Monoclinic KAuCdSe2 from first principles

The starting structure is a calculated one from the Alexandria database (agm004994636).

We optimised the atoms and lattice with plane-wave r2SCAN in VASP, keeping the symmetry. We then ran the hybrid HSE06 (VASP) on the result. For comparison we relaxed it with PBEsol (GPAW) and the machine-learned potential PET-MAD-S 1.6.

Computing times, on virtual CPUs of a shared Intel Xeon server
Method | k-points | One run
r2SCAN (VASP) | 4×5×4 | not given
PBEsol (GPAW) | 4×5×4 | 3.2 min on 2 CPUs
r2SCAN+rVV10 (VASP) | 4×5×4 | not given
mBEEF (VASP) | 4×5×4 | not given
HSE06 (VASP) | 2×3×2 | not given
N12-SX (VASP) | 2×3×2 | not given
PET-MAD-S 1.6 | n/a | under 1 s on 1 CPU
One run is the wall time to compute the 10-atom cell from scratch, at fixed geometry with those k-points, plus any analysis of its bands, orbitals and charges, which differs between methods.

data_KAuCdSe2
_symmetry_space_group_name_H-M 'P2/c'
_symmetry_Int_Tables_number 13
_cell_length_a 7.223
_cell_length_b 5.598
_cell_length_c 7.392
_cell_angle_alpha 90
_cell_angle_beta 105
_cell_angle_gamma 90
loop_
_atom_site_label
_atom_site_fract_x
_atom_site_fract_y
_atom_site_fract_z
K1 0 0.693 0.25
Se1 0.2552 0.1924 0.4453
Cd1 0.5 0.0129 0.25
Au1 0.5 0.5 0

K has 6 Se at 3.32 to 3.46 Å; Cd has 4 Se at 2.73 to 2.75 Å.

Property | r2SCAN | HSE06 | PBEsol | PET-MAD-S 1.6
Band gap (eV) | 2.09 | 2.60 | 1.60 | n/a
Formation energy (eV/atom) | −0.809 | n/a | −0.624 | −0.816
Volume per atom (Å³) | 28.87 | n/a | 27.77 | 28.82
Bulk modulus (GPa) | 22 | n/a | 21 | 22
Harmonic-mean electron mass (m_e) | 0.365 | n/a | 0.330 | n/a
Harmonic-mean hole mass (m_e) | 0.81 | n/a | 0.75 | n/a
Shear modulus (GPa) | 8 | n/a | 7 | 9
Debye temperature from elasticity (K) | 128 | n/a | 120 | 134
Highest TO phonon at Γ (cm⁻¹) | n/a | n/a | 242 | 231

In r2SCAN the gap is indirect; the valence edge is mainly Se p and Au d.

At 0 K, PBEsol finds no imaginary vibration at the zone centre.